Relaxed structures: Ta2WMoP4

In Ta2WMoP4, one Ta atom in 8 was replaced by Zr or Nb. All runs used one cell of 32 atoms, in which the atoms and the lattice relaxed.

Ta2WMoP4 (P-6m2), relaxed in HSE06:
{"group": "P-6m2", "cell": {"a": 3.251, "c": 12.992}, "sites": [["Mo", "1a", 0, 0, 0], ["P", "2i", "2/3", "1/3", 0.121], ["P", "2i", "2/3", "1/3", 0.3782], ["Ta", "2g", 0, 0, 0.2493], ["W", "1b", 0, 0, 0.5]]}

Ta2WMoP4 (P-6m2), relaxed in HISS:
{"group": "P-6m2", "cell": {"a": 3.239, "c": 12.948}, "sites": [["Mo", "1a", 0, 0, 0], ["P", "2h", "1/3", "2/3", 0.1209], ["P", "2h", "1/3", "2/3", 0.3783], ["Ta", "2g", 0, 0, 0.2493], ["W", "1b", 0, 0, 0.5]]}

Zr substituting for Ta in Ta2WMoP4 (P-6m2), 1 in 8, relaxed in r2SCAN:
{"group": "P3m1", "cell": {"a": 6.564, "c": 13.06}, "sites": [["Mo", "1a", 0, 0, 0.0005], ["Mo", "3d", 0.5007, 0.0014, 0.0017], ["P", "1c", "2/3", "1/3", 0.1231], ["P", "1c", "2/3", "1/3", 0.3769], ["P", "1c", "2/3", "1/3", 0.6217], ["P", "1c", "2/3", "1/3", 0.8782], ["P", "3d", 0.1664, 0.3328, 0.1226], ["P", "3d", 0.1665, 0.333, 0.3774], ["P", "3d", 0.169, 0.3381, 0.6183], ["P", "3d", 0.1694, 0.3389, 0.882], ["Ta", "1a", 0, 0, 0.2496], ["Ta", "3d", 0.001, 0.5005, 0.2496], ["Ta", "3d", 0.5002, 0.0004, 0.7503], ["W", "1a", 0, 0, 0.4994], ["W", "3d", 0.5009, 0.0017, 0.4982], ["Zr", "1a", 0, 0, 0.7504]]}

Zr substituting for Ta in Ta2WMoP4 (P-6m2), 1 in 8, relaxed in PBEsol:
{"group": "P3m1", "cell": {"a": 6.5, "c": 13.054}, "sites": [["Mo", "1a", 0, 0, 0.0005], ["Mo", "3d", 0.5007, 0.0015, 0.0016], ["P", "1c", "2/3", "1/3", 0.1227], ["P", "1c", "2/3", "1/3", 0.3766], ["P", "1c", "2/3", "1/3", 0.6221], ["P", "1c", "2/3", "1/3", 0.8784], ["P", "3d", 0.1664, 0.3328, 0.1222], ["P", "3d", 0.1665, 0.3329, 0.3772], ["P", "3d", 0.1688, 0.3377, 0.619], ["P", "3d", 0.1692, 0.3383, 0.8819], ["Ta", "1a", 0, 0, 0.2494], ["Ta", "3d", 0.0001, 0.5, 0.7505], ["Ta", "3d", 0.0009, 0.5004, 0.2494], ["W", "1a", 0, 0, 0.4995], ["W", "3d", 0.5008, 0.0016, 0.4983], ["Zr", "1a", 0, 0, 0.7506]]}

Zr substituting for Ta in Ta2WMoP4 (P-6m2), 1 in 8, relaxed in HSE06:
{"group": "P3m1", "cell": {"a": 6.519, "c": 13.044}, "sites": [["Mo", "1a", 0, 0, 0.0004], ["Mo", "3d", 0.5007, 0.0014, 0.0016], ["P", "1c", "2/3", "1/3", 0.1223], ["P", "1c", "2/3", "1/3", 0.3769], ["P", "1c", "2/3", "1/3", 0.6217], ["P", "1c", "2/3", "1/3", 0.879], ["P", "3d", 0.1664, 0.3328, 0.1219], ["P", "3d", 0.1665, 0.333, 0.3774], ["P", "3d", 0.1689, 0.3377, 0.6185], ["P", "3d", 0.1692, 0.3383, 0.8826], ["Ta", "1a", 0, 0, 0.2492], ["Ta", "3d", 0.0011, 0.5005, 0.2492], ["Ta", "3d", 0.5002, 0.0005, 0.7506], ["W", "1a", 0, 0, 0.4995], ["W", "3d", 0.5008, 0.0017, 0.4983], ["Zr", "1a", 0, 0, 0.7507]]}

Zr substituting for Ta in Ta2WMoP4 (P-6m2), 1 in 8, relaxed in HISS:
{"group": "P3m1", "cell": {"a": 6.496, "c": 13.0}, "sites": [["Mo", "1a", 0, 0, 0.0004], ["Mo", "3d", 0.5007, 0.0013, 0.0016], ["P", "1c", "2/3", "1/3", 0.1223], ["P", "1c", "2/3", "1/3", 0.377], ["P", "1c", "2/3", "1/3", 0.6215], ["P", "1c", "2/3", "1/3", 0.8791], ["P", "3d", 0.1664, 0.3329, 0.1218], ["P", "3d", 0.1665, 0.333, 0.3775], ["P", "3d", 0.1689, 0.3378, 0.6183], ["P", "3d", 0.1692, 0.3385, 0.8829], ["Ta", "1a", 0, 0, 0.2491], ["Ta", "3d", 0.0012, 0.5006, 0.2492], ["Ta", "3d", 0.5003, 0.0006, 0.7506], ["W", "1a", 0, 0, 0.4994], ["W", "3d", 0.5008, 0.0016, 0.4983], ["Zr", "1a", 0, 0, 0.7507]]}

Nb substituting for Ta in Ta2WMoP4 (P-6m2), 1 in 8, relaxed in r2SCAN:
{"group": "P3m1", "cell": {"a": 6.547, "c": 13.009}, "sites": [["Mo", "1a", 0, 0, 0.0001], ["Mo", "3d", 0.0002, 0.5001, 0.0001], ["Nb", "1a", 0, 0, 0.7504], ["P", "1c", "2/3", "1/3", 0.1217], ["P", "1c", "2/3", "1/3", 0.3783], ["P", "1c", "2/3", "1/3", 0.6218], ["P", "1c", "2/3", "1/3", 0.8781], ["P", "3d", 0.1667, 0.3333, 0.3782], ["P", "3d", 0.1667, 0.3333, 0.1217], ["P", "3d", 0.1667, 0.3334, 0.6215], ["P", "3d", 0.1667, 0.3335, 0.8786], ["Ta", "1a", 0, 0, 0.2496], ["Ta", "3d", 0.0006, 0.5003, 0.7504], ["Ta", "3d", 0.5, 0.0001, 0.2496], ["W", "1a", 0, 0, 0.4999], ["W", "3d", 0.0004, 0.5002, 0.4999]]}

Nb substituting for Ta in Ta2WMoP4 (P-6m2), 1 in 8, relaxed in PBEsol:
{"group": "P3m1", "cell": {"a": 6.486, "c": 13.002}, "sites": [["Mo", "1a", 0, 0, 0.0001], ["Mo", "3d", 0.0002, 0.5001, 0], ["Nb", "1a", 0, 0, 0.7505], ["P", "1c", "2/3", "1/3", 0.1214], ["P", "1c", "2/3", "1/3", 0.378], ["P", "1c", "2/3", "1/3", 0.6222], ["P", "1c", "2/3", "1/3", 0.8784], ["P", "3d", 0.1666, 0.3332, 0.622], ["P", "3d", 0.1666, 0.3332, 0.8787], ["P", "3d", 0.1667, 0.3333, 0.3779], ["P", "3d", 0.1667, 0.3334, 0.1214], ["Ta", "1a", 0, 0, 0.2494], ["Ta", "3d", 0.0006, 0.5003, 0.7505], ["Ta", "3d", 0.5, 0.0001, 0.2495], ["W", "1a", 0, 0, 0.5], ["W", "3d", 0.0004, 0.5002, 0.5]]}

Nb substituting for Ta in Ta2WMoP4 (P-6m2), 1 in 8, relaxed in HSE06:
{"group": "P3m1", "cell": {"a": 6.502, "c": 12.992}, "sites": [["Mo", "1a", 0, 0, 0.0001], ["Mo", "3d", 0.0003, 0.5002, 0], ["Nb", "1a", 0, 0, 0.7507], ["P", "1c", "2/3", "1/3", 0.1209], ["P", "1c", "2/3", "1/3", 0.3784], ["P", "1c", "2/3", "1/3", 0.6218], ["P", "1c", "2/3", "1/3", 0.8789], ["P", "3d", 0.1665, 0.3329, 0.6219], ["P", "3d", 0.1665, 0.333, 0.879], ["P", "3d", 0.1667, 0.3333, 0.3782], ["P", "3d", 0.1667, 0.3334, 0.1209], ["Ta", "1a", 0, 0, 0.2493], ["Ta", "3d", 0.0005, 0.5002, 0.7507], ["Ta", "3d", 0.5001, 0.0001, 0.2493], ["W", "1a", 0, 0, 0.5], ["W", "3d", 0.0008, 0.5004, 0.5]]}

Nb substituting for Ta in Ta2WMoP4 (P-6m2), 1 in 8, relaxed in HISS:
{"group": "P3m1", "cell": {"a": 6.478, "c": 12.949}, "sites": [["Mo", "1a", 0, 0, 0.0001], ["Mo", "3d", 0.0003, 0.5002, 0], ["Nb", "1a", 0, 0, 0.7507], ["P", "1c", "2/3", "1/3", 0.1208], ["P", "1c", "2/3", "1/3", 0.3785], ["P", "1c", "2/3", "1/3", 0.6217], ["P", "1c", "2/3", "1/3", 0.879], ["P", "3d", 0.1665, 0.333, 0.6217], ["P", "3d", 0.1665, 0.333, 0.8792], ["P", "3d", 0.1667, 0.3333, 0.3783], ["P", "3d", 0.1667, 0.3334, 0.1208], ["Ta", "1a", 0, 0, 0.2492], ["Ta", "3d", 0.0005, 0.5002, 0.7507], ["Ta", "3d", 0.5001, 0.0002, 0.2493], ["W", "1a", 0, 0, 0.4999], ["W", "3d", 0.0009, 0.5004, 0.5]]}
